Relaxed structures: GeSi2N4

In GeSi2N4, one Ge atom in 4 was replaced by Al, Ga or Sb. All runs used one cell of 28 atoms, in which the atoms and the lattice relaxed.

Al substituting for Ge in GeSi2N4 (Cc), 1 in 4, spin-polarized, relaxed in PBE (VASP):
28
Lattice="6.575 -0.0015 0.0148 -0.0094 -4.699 -4.6974 -0.0116 4.694 -4.6923" pbc="T T T"
Si 0.808 1.145 -8.189
Si 1.624 -1.735 -7.653
N 1.773 -0.032 -7.365
N 4.754 -0.323 -6.975
N 6.348 2.063 -7.039
N 0.214 -2.267 -6.754
N 3.485 2.449 -6.762
Al 3.264 0.627 -6.441
Si 5.739 -1.166 -5.856
Si 2.469 3.513 -5.858
Si 3.276 -2.945 -5.297
Si -0.012 1.745 -5.308
N 0.152 0.016 -5.017
N 4.715 -2.07 -4.696
N 1.423 2.626 -4.704
N 6.385 -4.369 -4.635
N 3.116 0.312 -4.628
N 1.848 -2.447 -4.411
N 5.143 2.249 -4.397
Ge 1.655 -0.621 -4.095
Ge 4.918 4.068 -4.063
Si 4.091 1.154 -3.503
Si 4.904 -1.753 -2.94
N 5.097 -0.018 -2.667
N 1.462 -0.33 -2.284
N 3.073 2.068 -2.348
Ge 6.569 0.622 -1.737
N 3.449 0.022 -0.318

Ga substituting for Ge in GeSi2N4 (Cc), 1 in 4, relaxed in PBE (VASP):
28
Lattice="6.5817 0.0011 0.0178 -0.0134 -4.7236 -4.7178 -0.0119 4.7014 -4.6955" pbc="T T T"
Si 0.788 1.134 -8.216
N 1.736 -0.063 -7.409
N 6.347 2.058 -7.053
N 4.79 -0.36 -7.01
N 0.216 -2.295 -6.773
N 3.494 2.493 -6.774
Ga 3.264 0.621 -6.46
Si 5.757 -1.186 -5.871
Si 2.465 3.529 -5.856
Si 3.277 -2.957 -5.308
Si -0.013 1.735 -5.324
N 0.158 0.002 -5.034
N 6.378 -4.385 -4.659
N 4.719 -2.075 -4.71
N 1.423 2.619 -4.713
N 3.114 0.298 -4.596
N 1.847 -2.464 -4.417
N 5.148 2.246 -4.408
Ge 1.649 -0.638 -4.089
Ge 4.925 4.067 -4.077
Si 4.098 1.161 -3.496
Si 4.914 -1.747 -2.953
Si 1.633 2.954 -2.963
N 5.109 -0.013 -2.673
N 1.454 -0.336 -2.282
N 3.078 2.075 -2.343
Ge 6.574 0.625 -1.738
N 3.449 0.03 -0.311

Sb substituting for Ge in GeSi2N4 (Cc), 1 in 4, spin-polarized, relaxed in PBE (VASP):
28
Lattice="6.6058 0.0323 0.0351 -0.0482 -4.8082 -4.7665 -0.0019 4.7693 -4.7276" pbc="T T T"
Si 0.711 1.121 -8.324
N 1.576 -0.178 -7.583
N 4.83 -0.391 -7.074
N 6.352 2.101 -7.11
N 0.188 -2.373 -6.829
Sb 3.185 0.684 -6.505
Si 5.8 -1.203 -5.901
Si -0.006 1.732 -5.391
Si 3.276 -2.984 -5.332
N 0.181 -0.018 -5.095
N 1.447 2.624 -4.784
N 6.333 -4.436 -4.714
N 4.732 -2.073 -4.747
N 3.144 0.239 -4.503
N 1.832 -2.522 -4.411
N 5.163 2.278 -4.438
Ge 1.622 -0.685 -4.057
Ge 4.961 4.123 -4.126
Si 4.131 1.201 -3.467
Si 4.972 -1.681 -3.003
Si 1.615 2.924 -3.014
N 5.17 0.039 -2.699
N 1.436 -0.321 -2.27
N 3.089 2.121 -2.336
N 3.571 -2.031 -2.083
Ge 6.586 0.671 -1.727
Si 2.468 -1.097 -1.135
N 3.463 0.081 -0.272
